Relaxed structures: Nb4Co3Ir

A uniaxial stress strained Nb4Co3Ir along [110]. Positive strain is tensile. The atoms and the rest of the lattice relaxed, so that the only stress is the imposed one.

Nb4Co3Ir (I4/mmm), relaxed in LDA (VASP):
{"group": "I4/mmm", "cell": {"a": 5.506, "c": 7.33}, "sites": [["Co", "2b", 0, 0, 0.5], ["Co", "4c", 0, 0.5, 0], ["Ir", "2a", 0, 0, 0], ["Nb", "8f", 0.25, 0.25, 0.25]]}

Nb4Co3Ir (I4/mmm), relaxed in r2SCAN+SOC (our DFT code):
{"group": "I4/mmm", "cell": {"a": 5.589, "c": 7.406}, "sites": [["Co", "2b", 0, 0, 0.5], ["Co", "4c", 0, 0.5, 0], ["Ir", "2a", 0, 0, 0], ["Nb", "8f", 0.25, 0.25, 0.25]]}

Nb4Co3Ir (I4/mmm), -1.5% uniaxial strain along [110], relaxed in r2SCAN (our DFT code):
{"group": "Fmmm", "cell": {"a": 7.422, "b": 7.783, "c": 7.991}, "sites": [["Co", "4a", 0, 0, 0], ["Co", "8c", 0, 0.25, 0.25], ["Ir", "4b", 0, 0, 0.5], ["Nb", "8d", 0.25, 0, 0.25], ["Nb", "8e", 0.25, 0.25, 0]]}

Nb4Co3Ir (I4/mmm), -1.5% uniaxial strain along [110], relaxed in PBEsol (our DFT code):
{"group": "Fmmm", "cell": {"a": 7.391, "b": 7.73, "c": 7.933}, "sites": [["Co", "4a", 0, 0, 0], ["Co", "8c", 0, 0.25, 0.25], ["Ir", "4b", 0, 0, 0.5], ["Nb", "8d", 0.25, 0, 0.25], ["Nb", "8e", 0.25, 0.25, 0]]}

Nb4Co3Ir (I4/mmm), -1.5% uniaxial strain along [110], relaxed in r2SCAN+SOC (our DFT code):
{"group": "Fmmm", "cell": {"a": 7.422, "b": 7.785, "c": 7.992}, "sites": [["Co", "4a", 0, 0, 0], ["Co", "8c", 0, 0.25, 0.25], ["Ir", "4b", 0, 0, 0.5], ["Nb", "8d", 0.25, 0, 0.25], ["Nb", "8e", 0.25, 0.25, 0]]}

Nb4Co3Ir (I4/mmm), -1.5% uniaxial strain along [110], relaxed in HSE06 (our DFT code):
{"group": "Fmmm", "cell": {"a": 7.405, "b": 7.737, "c": 7.947}, "sites": [["Co", "4a", 0, 0, 0], ["Co", "8c", 0, 0.25, 0.25], ["Ir", "4b", 0, 0, 0.5], ["Nb", "8d", 0.25, 0, 0.25], ["Nb", "8e", 0.25, 0.25, 0]]}

Nb4Co3Ir (I4/mmm), -1.5% uniaxial strain along [110], relaxed in LDA (SIESTA):
{"group": "Fmmm", "cell": {"a": 7.331, "b": 7.684, "c": 7.889}, "sites": [["Co", "4a", 0, 0, 0], ["Co", "8c", 0, 0.25, 0.25], ["Ir", "4b", 0, 0, 0.5], ["Nb", "8d", 0.25, 0, 0.25], ["Nb", "8e", 0.25, 0.25, 0]]}

Nb4Co3Ir (I4/mmm), -3% uniaxial strain along [110], relaxed in r2SCAN (our DFT code):
{"group": "Fmmm", "cell": {"a": 7.446, "b": 7.665, "c": 8.076}, "sites": [["Co", "4a", 0, 0, 0], ["Co", "8c", 0, 0.25, 0.25], ["Ir", "4b", 0, 0, 0.5], ["Nb", "8d", 0.25, 0, 0.25], ["Nb", "8e", 0.25, 0.25, 0]]}

Nb4Co3Ir (I4/mmm), -3% uniaxial strain along [110], relaxed in PBEsol (our DFT code):
{"group": "Fmmm", "cell": {"a": 7.417, "b": 7.612, "c": 8.013}, "sites": [["Co", "4a", 0, 0, 0], ["Co", "8c", 0, 0.25, 0.25], ["Ir", "4b", 0, 0, 0.5], ["Nb", "8d", 0.25, 0, 0.25], ["Nb", "8e", 0.25, 0.25, 0]]}

Nb4Co3Ir (I4/mmm), -3% uniaxial strain along [110], relaxed in r2SCAN+SOC (our DFT code):
{"group": "Fmmm", "cell": {"a": 7.447, "b": 7.666, "c": 8.077}, "sites": [["Co", "4a", 0, 0, 0], ["Co", "8c", 0, 0.25, 0.25], ["Ir", "4b", 0, 0, 0.5], ["Nb", "8d", 0.25, 0, 0.25], ["Nb", "8e", 0.25, 0.25, 0]]}

Nb4Co3Ir (I4/mmm), -3% uniaxial strain along [110], relaxed in HSE06 (our DFT code):
{"group": "Fmmm", "cell": {"a": 7.427, "b": 7.62, "c": 8.03}, "sites": [["Co", "4a", 0, 0, 0], ["Co", "8c", 0, 0.25, 0.25], ["Ir", "4b", 0, 0, 0.5], ["Nb", "8d", 0.25, 0, 0.25], ["Nb", "8e", 0.25, 0.25, 0]]}

Nb4Co3Ir (I4/mmm), -3% uniaxial strain along [110], relaxed in LDA (SIESTA):
{"group": "Fmmm", "cell": {"a": 7.358, "b": 7.567, "c": 7.97}, "sites": [["Co", "4a", 0, 0, 0], ["Co", "8c", 0, 0.25, 0.25], ["Ir", "4b", 0, 0, 0.5], ["Nb", "8d", 0.25, 0, 0.25], ["Nb", "8e", 0.25, 0.25, 0]]}

Nb4Co3Ir (I4/mmm), -4.5% uniaxial strain along [110], relaxed in r2SCAN (our DFT code):
{"group": "Fmmm", "cell": {"a": 7.48, "b": 7.546, "c": 8.155}, "sites": [["Co", "4a", 0, 0, 0], ["Co", "8c", 0, 0.25, 0.25], ["Ir", "4b", 0, 0, 0.5], ["Nb", "8d", 0.25, 0, 0.25], ["Nb", "8e", 0.25, 0.25, 0]]}

Nb4Co3Ir (I4/mmm), -4.5% uniaxial strain along [110], relaxed in PBEsol (our DFT code):
{"group": "Fmmm", "cell": {"a": 7.451, "b": 7.494, "c": 8.092}, "sites": [["Co", "4a", 0, 0, 0], ["Co", "8c", 0, 0.25, 0.25], ["Ir", "4b", 0, 0, 0.5], ["Nb", "8d", 0.25, 0, 0.25], ["Nb", "8e", 0.25, 0.25, 0]]}

Nb4Co3Ir (I4/mmm), -4.5% uniaxial strain along [110], relaxed in LDA (VASP):
{"group": "Fmmm", "cell": {"a": 7.404, "b": 7.437, "c": 8.034}, "sites": [["Co", "4a", 0, 0, 0], ["Co", "8c", 0, 0.25, 0.25], ["Ir", "4b", 0, 0, 0.5], ["Nb", "8d", 0.25, 0, 0.25], ["Nb", "8e", 0.25, 0.25, 0]]}

Nb4Co3Ir (I4/mmm), -4.5% uniaxial strain along [110], relaxed in r2SCAN+SOC (our DFT code):
{"group": "Fmmm", "cell": {"a": 7.48, "b": 7.548, "c": 8.157}, "sites": [["Co", "4a", 0, 0, 0], ["Co", "8c", 0, 0.25, 0.25], ["Ir", "4b", 0, 0, 0.5], ["Nb", "8d", 0.25, 0, 0.25], ["Nb", "8e", 0.25, 0.25, 0]]}

Nb4Co3Ir (I4/mmm), -4.5% uniaxial strain along [110], relaxed in HSE06 (our DFT code):
{"group": "Fmmm", "cell": {"a": 7.46, "b": 7.502, "c": 8.106}, "sites": [["Co", "4a", 0, 0, 0], ["Co", "8c", 0, 0.25, 0.25], ["Ir", "4b", 0, 0, 0.5], ["Nb", "8d", 0.25, 0, 0.25], ["Nb", "8e", 0.25, 0.25, 0]]}

Nb4Co3Ir (I4/mmm), -4.5% uniaxial strain along [110], other dimensions held, relaxed in r2SCAN (our DFT code):
{"group": "Fmmm", "cell": {"a": 7.406, "b": 7.546, "c": 7.902}, "sites": [["Co", "4a", 0, 0, 0], ["Co", "8c", 0, 0.25, 0.25], ["Ir", "4b", 0, 0, 0.5], ["Nb", "8d", 0.25, 0, 0.25], ["Nb", "8e", 0.25, 0.25, 0]]}

Nb4Co3Ir (I4/mmm), -4.5% uniaxial strain along [110], other dimensions held, relaxed in PBEsol (our DFT code):
{"group": "Fmmm", "cell": {"a": 7.372, "b": 7.494, "c": 7.848}, "sites": [["Co", "4a", 0, 0, 0], ["Co", "8c", 0, 0.25, 0.25], ["Ir", "4b", 0, 0, 0.5], ["Nb", "8d", 0.25, 0, 0.25], ["Nb", "8e", 0.25, 0.25, 0]]}

Nb4Co3Ir (I4/mmm), -4.5% uniaxial strain along [110], other dimensions held, relaxed in r2SCAN+SOC (our DFT code):
{"group": "Fmmm", "cell": {"a": 7.406, "b": 7.548, "c": 7.903}, "sites": [["Co", "4a", 0, 0, 0], ["Co", "8c", 0, 0.25, 0.25], ["Ir", "4b", 0, 0, 0.5], ["Nb", "8d", 0.25, 0, 0.25], ["Nb", "8e", 0.25, 0.25, 0]]}

Nb4Co3Ir (I4/mmm), -4.5% uniaxial strain along [110], other dimensions held, relaxed in HSE06 (our DFT code):
{"group": "Fmmm", "cell": {"a": 7.392, "b": 7.502, "c": 7.855}, "sites": [["Co", "4a", 0, 0, 0], ["Co", "8c", 0, 0.25, 0.25], ["Ir", "4b", 0, 0, 0.5], ["Nb", "8d", 0.25, 0, 0.25], ["Nb", "8e", 0.25, 0.25, 0]]}

Nb4Co3Ir (I4/mmm), -4.5% uniaxial strain along [110], other dimensions held, relaxed in LDA (SIESTA):
{"group": "Fmmm", "cell": {"a": 7.315, "b": 7.45, "c": 7.801}, "sites": [["Co", "4a", 0, 0, 0], ["Co", "8c", 0, 0.25, 0.25], ["Ir", "4b", 0, 0, 0.5], ["Nb", "8d", 0.25, 0, 0.25], ["Nb", "8e", 0.25, 0.25, 0]]}
